Relaxed structures: BaMg2

In BaMg2, every Ba atom was replaced by Ca or Sr. Each began in the structure of BaMg2, and the atoms and the lattice relaxed within its symmetry.

BaMg2 (P63/mmc), relaxed in PBEsol (VASP):
{"group": "P6_3/mmc", "cell": {"a": 6.553, "c": 10.441}, "sites": [["Ba", "4f", "1/3", "2/3", 0.0567], ["Mg", "2a", 0, 0, 0], ["Mg", "6h", 0.1623, 0.3247, 0.75]]}

CaMg2 (P63/mmc), relaxed in LDA (Quantum ESPRESSO) (doubtful: the k-mesh, or the interpolation on it, may be too coarse):
{"group": "P6_3/mmc", "cell": {"a": 6.123, "c": 9.742}, "sites": [["Ca", "4f", "1/3", "2/3", 0.0618], ["Mg", "2a", 0, 0, 0], ["Mg", "6h", 0.1695, 0.339, 0.75]]}

SrMg2 (P63/mmc), held on the lattice of BaMg2, relaxed in PBEsol (VASP):
{"group": "P6_3/mmc", "cell": {"a": 6.553, "c": 10.442}, "sites": [["Mg", "2a", 0, 0, 0], ["Mg", "6h", 0.167, 0.334, 0.75], ["Sr", "4f", "1/3", "2/3", 0.0605]]}
